Crystal record: ScNb8 (I4/mmm)

ScNb8 was modelled from TiNb8 (I4/mmm) by replacing Ti by Sc.

The geometry is from r2SCAN (500 eV cutoff) under symmetry constraints. Values from the hybrid HSE06, PBEsol and the machine-learned potential MACE-MPA-0 follow a separate relaxation.

Computing times, on virtual CPUs of a shared AMD EPYC server
Method | k-points | One run
r2SCAN | 10×10×10 | 2.1 min on 1 CPU
PBEsol | 10×10×10 | 73 s on 1 CPU
r2SCAN+rVV10 | 10×10×10 | 78 s on 2 CPUs
HSE06 | 10×10×10 | 59 s on 16 CPUs
HISS | 10×10×10 | 59 s on 16 CPUs
MACE-MPA-0 | n/a | under 1 s on 1 CPU
One run is the wall time to compute the 9-atom cell from scratch, at fixed geometry with those k-points, plus any analysis of its bands, orbitals and charges, which differs between methods.

r2SCAN: This metal's shear constants change too much with the k-mesh or smearing to give. HSE06 tends to make a metal's bands too wide and its moments too large, so a GGA is often nearer to measurement. The density of states is a broadened average over interpolated bands, and can be 20% or more from the value at the Fermi level itself.

Property | r2SCAN | HSE06 | PBEsol | MACE-MPA-0
Formation energy (eV/atom) | 0.060 | 0.072 | 0.059 | 0.052
Volume per atom (Å³) | 18.59 | 18.52 | 18.00 | 18.71
Bulk modulus (GPa) | 141 | n/a | 149 | 137
Density of states at E_F (states/eV per atom) | 1.32 | 1.02 | 1.39 | n/a
Shear modulus (GPa) | n/a | n/a | 29 | 11
Debye temperature from elasticity (K) | n/a | n/a | 243 | 150
Highest phonon at Γ (cm⁻¹) | n/a | n/a | 226 | 220

It has no band gap in r2SCAN, and the states at the Fermi level are mainly Nb d. It has none in HSE06 or HISS either.

At 0 K, PBEsol finds no imaginary vibration at the zone centre. In r2SCAN it is unstable against its elements.

{"space_group": "I4/mmm (No. 139)", "abc_angstrom": [10.041, 10.041, 3.32], "angles": [90, 90, 90], "sites": [["Sc", "2a", 0, 0, 0], ["Nb", "8h", 0.3241, 0.3241, 0], ["Nb", "8i", 0, 0.3372, 0]]}